Relaxed structures: MnPd8

One point defect at a time was put into MnPd8: Pd vacancy (next to 2 Mn and 10 Pd); Mn-on-Pd antisite (next to 2 Mn and 10 Pd); C interstitial. The perfect cell has 27 atoms. Its lattice was held, and the atoms relaxed.

MnPd8 (I4/mmm), spin-polarized, relaxed in PBEsol:
{"group": "I4/mmm", "cell": {"a": 8.2, "c": 3.864}, "sites": [["Mn", "2a", 0, 0, 0], ["Pd", "8h", 0.1644, 0.1644, 0.5], ["Pd", "8i", 0, 0.3308, 0]]}

A neutral Pd vacancy (next to 2 Mn and 10 Pd) in MnPd8 (I4/mmm), 27-atom cell, spin-polarized, relaxed in PBEsol:
{"group": "Fmm2", "cell": {"a": 11.592, "b": 11.597, "c": 11.597}, "sites": [["Mn", "4a", 0, 0, 0.0006], ["Mn", "8d", 0.166, 0, 0.4987], ["Pd", "4a", 0, 0, 0.6646], ["Pd", "8c", 0, 0.16, 0.4967], ["Pd", "8c", 0, 0.1642, 0.167], ["Pd", "8c", 0, 0.1665, 0.8347], ["Pd", "8d", 0.1636, 0, 0.1669], ["Pd", "8d", 0.167, 0, 0.8354], ["Pd", "16e", 0.1643, 0.1627, 0.3347], ["Pd", "16e", 0.1661, 0.1651, 0.9999], ["Pd", "16e", 0.1666, 0.1653, 0.6655]]}

A neutral Mn-on-Pd antisite (next to 2 Mn and 10 Pd) in MnPd8 (I4/mmm), 27-atom cell, spin-polarized, relaxed in PBEsol:
{"group": "Fmm2", "cell": {"a": 11.592, "b": 11.597, "c": 11.597}, "sites": [["Mn", "4a", 0, 0, 0.3256], ["Mn", "4a", 0, 0, 0.9999], ["Mn", "8d", 0.1711, 0, 0.5036], ["Pd", "4a", 0, 0, 0.6664], ["Pd", "8c", 0, 0.1571, 0.4972], ["Pd", "8c", 0, 0.1664, 0.1651], ["Pd", "8c", 0, 0.1674, 0.8352], ["Pd", "8d", 0.165, 0, 0.1648], ["Pd", "8d", 0.166, 0, 0.8362], ["Pd", "16e", 0.1655, 0.1621, 0.3349], ["Pd", "16e", 0.1656, 0.1664, 0.9999], ["Pd", "16e", 0.1668, 0.1655, 0.6662]]}

A neutral C interstitial in MnPd8 (I4/mmm), 27-atom cell, spin-polarized, relaxed in PBEsol:
{"group": "Imm2", "cell": {"a": 8.2, "b": 11.592, "c": 8.2}, "sites": [["C", "2b", 0, 0.5, 0.6663], ["Mn", "2a", 0, 0, 0.0007], ["Mn", "4d", 0, 0.3307, 0.0045], ["Pd", "2a", 0, 0, 0.3314], ["Pd", "2a", 0, 0, 0.669], ["Pd", "4c", 0.1642, 0.5, 0.1645], ["Pd", "4c", 0.1691, 0.5, 0.8397], ["Pd", "4c", 0.1722, 0.5, 0.494], ["Pd", "4d", 0, 0.3286, 0.6689], ["Pd", "4d", 0, 0.3318, 0.3279], ["Pd", "8e", 0.1626, 0.1673, 0.1642], ["Pd", "8e", 0.1648, 0.1664, 0.8355], ["Pd", "8e", 0.1693, 0.167, 0.5001]]}
